Relaxed structures from a DFT study of interstitial H in CeO2 (Fm-3m)

They can include metastable forms and reference structures, such as a clean host or a free molecule. Learned potentials proposed many of the starting structures, and made any amorphous part.

A periodic cell (Ce20HO40, charge -1), relaxed in DD-RSH-CAM:
61
Lattice="-2.7188 5.4377 8.1565 8.1565 5.4377 2.7188 -8.1565 5.4377 -2.7188" pbc="T T T"
O -6.749 6.848 -1.419
Ce -2.735 2.739 -0.014
Ce -5.504 5.438 -0.012
Ce 0.015 5.438 0.01
Ce -2.735 8.138 -0.014
Ce -0.002 10.876 0.065
O -4.07 4.083 1.345
O -4.069 6.793 1.345
O -1.408 9.468 1.308
O 1.407 9.467 1.3
O -1.35 4.084 1.358
O 1.357 4.083 1.359
O -6.743 6.845 1.395
O -1.349 6.794 1.357
O 1.357 6.794 1.36
O -4.082 9.521 1.36
Ce 0.003 2.66 2.712
Ce -2.699 5.438 2.699
Ce 2.705 5.438 2.724
Ce -5.415 8.177 2.718
Ce 0.003 8.216 2.712
Ce -2.648 10.876 2.717
H 0.006 10.878 2.701
O 6.748 6.848 4.028
O -1.351 4.082 4.064
O 1.355 4.082 4.066
O -4.07 6.798 4.073
O -1.351 6.795 4.064
O 1.355 6.794 4.066
O 4.074 6.793 4.079
O -9.52 9.521 4.065
O -6.792 9.517 4.066
O -4.072 9.524 4.077
O -1.398 9.469 4.122
O 1.413 9.468 4.114
O -4.072 12.229 4.076
O -1.398 12.283 4.122
Ce -0.009 5.438 5.415
Ce -2.722 8.138 5.45
Ce 2.741 8.138 5.437
Ce -5.434 10.876 5.431
Ce 0.008 10.876 5.366
Ce -2.722 13.614 5.45
O -4.081 6.791 6.793
O -1.363 6.793 6.783
O 1.365 6.797 6.785
O -6.796 9.524 6.785
O -4.076 9.517 6.795
O -1.348 9.521 6.796
O 1.368 9.524 6.787
O 4.087 9.517 6.792
O -6.795 12.228 6.784
O -4.076 12.235 6.796
O -1.348 12.23 6.795
O 1.368 12.228 6.787
Ce 0.01 8.176 8.13
Ce 0.011 13.576 8.13
Ce 2.723 10.876 8.15
O 1.357 9.517 9.508
O 4.076 9.524 9.51
O 1.357 12.235 9.507

A periodic cell (Ce20HO40, net moment 1 μB), relaxed in DD-RSH-CAM:
61
Lattice="-2.7188 5.4377 8.1565 8.1565 5.4377 2.7188 -8.1565 5.4377 -2.7188" pbc="T T T"
O -4.031 4.048 -1.343
O -6.697 6.893 -1.264
H -6.149 7.436 -0.698
Ce -2.692 2.676 -0.021
Ce 0.008 5.437 0.009
Ce -2.742 8.131 -0.018
Ce -5.361 5.274 0.061
O -4.135 9.48 1.334
O -4.069 4.026 1.355
O -1.381 4.096 1.375
O 1.345 4.082 1.361
O -4.087 6.749 1.355
O -6.806 6.799 1.362
O -1.365 6.788 1.351
O 1.342 6.787 1.354
O 4.051 6.782 1.359
O -1.432 9.467 1.404
O 1.434 9.475 1.422
Ce 2.69 5.423 2.697
Ce -2.735 5.474 2.724
Ce -5.462 8.15 2.706
Ce -0.012 8.151 2.712
Ce -2.732 10.85 2.711
Ce -0.159 2.803 2.784
O -9.468 9.47 4.026
O -1.401 4.109 4.073
O 1.3 4.078 4.093
O -4.084 6.804 4.052
O -1.372 6.813 4.062
O 1.354 6.79 4.07
O 4.072 6.759 4.074
O 6.767 6.846 4.131
O -6.775 9.537 4.092
O -4.063 9.511 4.068
O -1.339 9.541 4.083
O 1.389 9.499 4.094
O -4.08 12.226 4.079
O -1.379 12.269 4.103
Ce 0.005 5.45 5.448
Ce 2.747 8.118 5.431
Ce -2.716 8.171 5.427
Ce 0.002 10.914 5.409
Ce -5.425 10.874 5.45
Ce -2.753 13.592 5.463
O -4.135 6.84 6.729
O 1.389 6.82 6.778
O -1.295 6.86 6.763
O -4.047 9.519 6.799
O -1.329 9.543 6.78
O 1.371 9.532 6.767
O 4.068 9.52 6.776
O -6.782 12.219 6.787
O -4.075 12.218 6.798
O -1.362 12.229 6.806
O 1.354 12.249 6.792
Ce 0.071 8.24 8.009
Ce -0.006 13.584 8.146
Ce -2.738 16.281 8.135
Ce 2.723 10.884 8.152
O 1.334 9.514 9.478
O 4.015 9.46 9.464
